Crystal record: MoIr2Ga (P4/mmm)

MoIr2Ga was built from TaIr2Ga (P4/mmm) by replacing Ta by Mo.

How was it computed?
The geometry is from PBEsol (420 eV cutoff) under symmetry constraints. Values from the machine-learned potential PET-OMat-S follow a separate relaxation.

Computing times, on virtual CPUs of a shared AMD EPYC server
Method | k-points | One run
PBEsol | 14×14×6 | 27 s on 1 CPU
r2SCAN | 14×14×6 | 42 s on 1 CPU
HSE06 | 11×11×5 | 30 s on 4 CPUs
PET-OMat-S | n/a | under 1 s on 1 CPU
PBEsol+DMFT (w2dynamics) | 22×22×8 | not given
One run is the wall time to compute the 4-atom cell from scratch, at fixed geometry with those k-points, plus any analysis of its bands, orbitals and charges, which differs between methods. DMFT's k-points and times are for primitive cells, which can have fewer atoms, and one run covers its bands and all the iterations of its loop.

The plasma energy is the unscreened one, from the bands' slopes on the Fermi surface, which was sampled on a fine grid of its own, and not on the k-mesh. It is not the plasmon's energy, which is shifted by transitions between bands. Among metals that have been measured, Drude fits to optical data mostly come within 10% of such values for simple and noble metals. They are up to about 40% lower for transition metals and their compounds, and lower still for strongly correlated ones. The mean over directions is a root mean square. Spin-orbit coupling can matter with Ir: in tests on metals with 5d elements, it lowered the plasma energy by 5% typically and 17% at most. The resistivity is only the part that phonons cause in a perfect, ordered crystal, by the Boltzmann equation with harmonic phonons and no thermal expansion. In tests, half of 74 compounds measured 1.1 to 2 times r2SCAN's value, or 1.2 to 2.1 times PBEsol's, in part from their defects. A quarter measured more, carbides often several times as much, and a few about a third less than was computed. Spin-orbit coupling is left out, and can matter with Ir: in tests with Ta, W, Re, Ir and Pt, leaving it out put the resistivity 4 to 36% low. The mean over directions is the inverse of the mean conductivity, and is near a polycrystal's value.

Where are the atoms?
The crystal is tetragonal (P4/mmm). Its primitive cell in POSCAR format:
MoIr2Ga
1.0
2.8137 0 0
0 2.8137 0
0 0 7.1411
Ga Mo Ir
1 1 2
Direct
0.5 0.5 0.5
0.5 0.5 0
0 0 0.2592
0 0 0.7408

What is known of its stability?
At 0 K, PBEsol finds no imaginary vibration in a supercell of 200 atoms, though r2SCAN in a DFT program finds an imaginary vibration in a supercell of 576 atoms, which may only come from too few k-points.

What does the calculation predict?
Property | PBEsol | PET-OMat-S
Formation energy (eV/atom) | −0.393 | −0.382
Volume per atom (Å³) | 14.13 | 14.63
Resistivity from phonons at 300 K (mean over directions), in μΩ cm | 11.3 | n/a
Drude plasma energy (mean over directions), in eV | 6.08 | n/a

It has no band gap in PBEsol, and the states at the Fermi level are mainly Mo d and Ir d. It has none in HSE06 either. Dynamical mean-field theory (PBEsol+DMFT in w2dynamics; U = 3.2 eV and J = 0.53 eV on Mo d) describes the paramagnet at 600 K. Such results depend on U and J. The paramagnet is a Fermi liquid. It has a mass enhancement of 1.1 and no large unscreened d moment.